Monoclinic La2H2Te2SeS from first principles

La2H2Te2SeS was derived from YHSe2 (P21/m) by replacing 50% of the Se by Te in an ordered pattern, then replacing Y by La, then replacing 50% of the Se by S in an ordered pattern.

We optimised the atoms and lattice with plane-wave PBEsol in our DFT code, keeping the symmetry. For comparison we relaxed it with the hybrid HSE06 (our DFT code), the machine-learned potential MACE-MPA-0 and r2SCAN (VASP).

Computing times, on virtual CPUs of a shared AMD EPYC server
Method | k-points | One run
PBEsol (our DFT code) | 4×5×3 | 25 s on 1 CPU
r2SCAN (VASP) | 4×5×3 | not given
MS1 (VASP) | 4×5×3 | not given
HSE06 (our DFT code) | 3×4×2 | 1.7 min on 1 CPU
N12-SX (VASP) | 3×4×2 | not given
RPA@r2SCAN (VASP) | n/a | not given
MACE-MPA-0 | n/a | under 1 s on 1 CPU
One run is the wall time to compute the 8-atom cell from scratch, at fixed geometry with those k-points, plus any analysis of its bands, orbitals and charges, which differs between methods. Semilocal runs correct the energies, forces and stresses of HSE06 (our DFT code) and N12-SX (VASP) for a coarse k-mesh, and a single run's time leaves them out. The RPA's time for a cell covers about twenty starts of its program, on the primitive cell and several k-meshes, which count as one run.

Spin-orbit coupling is left out of the properties listed below, though the crystal holds Te. The formation energy's elemental references include the S8 molecule. The HSE06 k-mesh is coarse, which can put its gap about 0.05 eV off.

The crystal is monoclinic (Pm). Its primitive cell in POSCAR format:
La2H2Te2SeS
1.0
6.0812 0 0.0944
0 4.5378 0
-0.1732 0 7.415
H Te S Se La
2 2 1 1 2
Direct
0.8704 0.75 0.003
0.9576 0.25 0.1461
0.8412 0.75 0.3939
0.6176 0.75 0.9069
0.3272 0.25 0.5363
0.1609 0.25 0.0345
0.3403 0.75 0.3019
0.8848 0.25 0.6773

Property | PBEsol | HSE06 | MACE-MPA-0 | r2SCAN
Band gap (eV) | 1.82 | 2.76 | n/a | 2.30
Formation energy (eV/atom) | −1.057 | −1.228 | −1.108 | −1.257
Volume per atom (Å³) | 25.59 | 27.21 | 27.75 | 27.21
Bulk modulus (GPa) | n/a | 28 | 23 | 29
Harmonic-mean hole mass (m_e) | n/a | 0.65 | n/a | 0.72
Long-wavelength refractive index | 2.73 | n/a | n/a | n/a
Shear modulus (GPa) | n/a | 16 | 13 | 16

In PBEsol the gap is direct; the valence edge is mainly Te p.

At 0 K, PBEsol finds it unstable, with imaginary vibration at the zone centre (down to 135i cm⁻¹), though r2SCAN finds no imaginary vibration at the zone centre. The RPA's numerical error is about 5 meV per atom in a crystal with a clear gap and 15 in one without, or at times three times that, so it doesn't resolve smaller differences. In RPA@r2SCAN (VASP), at the PBEsol geometry and so with some strain energy, this crystal's formation energy from the elements is −1.164 eV/atom.